Relaxed structures: FeSnF6

In FeSnF6, every Sn atom was replaced by Ge, Hf or Pb. Each began in the structure of FeSnF6, and the atoms and the lattice relaxed within its symmetry.

FeSnF6 (R-3), spin-polarized, relaxed in r2SCAN:
{"group": "R-3", "cell": {"a": 5.202, "c": 14.079}, "sites": [["F", "18f", 0.005, 0.3762, 0.2482], ["Fe", "3a", 0, 0, 0], ["Sn", "3b", 0, 0, 0.5]]}

FeSnF6 (R-3), spin-polarized, relaxed in PBEsol:
{"group": "R-3", "cell": {"a": 5.309, "c": 14.003}, "sites": [["F", "18f", 0.0008, 0.3888, 0.7506], ["Fe", "3a", 0, 0, 0], ["Sn", "3b", 0, 0, 0.5]]}

FeGeF6 (R-3), spin-polarized, relaxed in PBEsol:
{"group": "R-3", "cell": {"a": 5.073, "c": 13.397}, "sites": [["F", "18f", 0.0219, 0.6272, 0.2449], ["Fe", "3a", 0, 0, 0], ["Ge", "3b", 0, 0, 0.5]]}

FeGeF6 (R-3), spin-polarized, relaxed in r2SCAN+rVV10:
{"group": "R-3", "cell": {"a": 4.903, "c": 13.444}, "sites": [["F", "18f", 0.0152, 0.7078, 0.5776], ["Fe", "3a", 0, 0, 0], ["Ge", "3b", 0, 0, 0.5]]}

FeHfF6 (R-3m), spin-polarized, relaxed in r2SCAN:
{"group": "R-3m", "cell": {"a": 5.738, "c": 14.004}, "sites": [["F", "18h", 0.0046, 0.5023, 0.2492], ["Fe", "3a", 0, 0, 0], ["Hf", "3b", 0, 0, 0.5]]}

FeHfF6 (R-3m), spin-polarized, relaxed in PBEsol:
{"group": "R-3m", "cell": {"a": 5.735, "c": 13.91}, "sites": [["F", "18h", 0.0044, 0.5022, 0.2496], ["Fe", "3a", 0, 0, 0], ["Hf", "3b", 0, 0, 0.5]]}

FeHfF6 (R-3m), spin-polarized, relaxed in r2SCAN+rVV10:
{"group": "R-3m", "cell": {"a": 5.722, "c": 13.965}, "sites": [["F", "18h", 0.0042, 0.5021, 0.2493], ["Fe", "3a", 0, 0, 0], ["Hf", "3b", 0, 0, 0.5]]}

FePbF6 (Fm-3m), spin-polarized, unstable to distortion according to a learned potential, relaxed in PBEsol:
{"group": "Fm-3m", "cell": {"a": 8.414}, "sites": [["F", "24e", 0, 0, 0.2203], ["Fe", "4a", 0, 0, 0], ["Pb", "4b", 0, 0, 0.5]]}

FePbF6 (Fm-3m), spin-polarized, unstable to distortion according to a learned potential, relaxed in r2SCAN+rVV10:
{"group": "Fm-3m", "cell": {"a": 8.291}, "sites": [["F", "24e", 0, 0, 0.2295], ["Fe", "4a", 0, 0, 0], ["Pb", "4b", 0, 0, 0.5]]}

FePbF6 (R-3), held on the lattice of FeSnF6, spin-polarized, relaxed in r2SCAN:
{"group": "R-3", "cell": {"a": 5.199, "c": 14.085}, "sites": [["F", "18f", 0.0083, 0.7028, 0.9224], ["Fe", "3a", 0, 0, 0], ["Pb", "3b", 0, 0, 0.5]]}

FePbF6 (R-3), held on the lattice of FeSnF6, spin-polarized, relaxed in PBEsol (doubtful):
{"group": "R-3", "cell": {"a": 5.309, "c": 14.004}, "sites": [["F", "18f", 0.0352, 0.2926, 0.9265], ["Fe", "3a", 0, 0, 0], ["Pb", "3b", 0, 0, 0.5]]}

FePbF6 (R-3), held on the lattice of FeSnF6, spin-polarized, relaxed in r2SCAN+rVV10:
{"group": "R-3", "cell": {"a": 5.054, "c": 14.148}, "sites": [["F", "18f", 0.0128, 0.3707, 0.589], ["Fe", "3a", 0, 0, 0], ["Pb", "3b", 0, 0, 0.5]]}
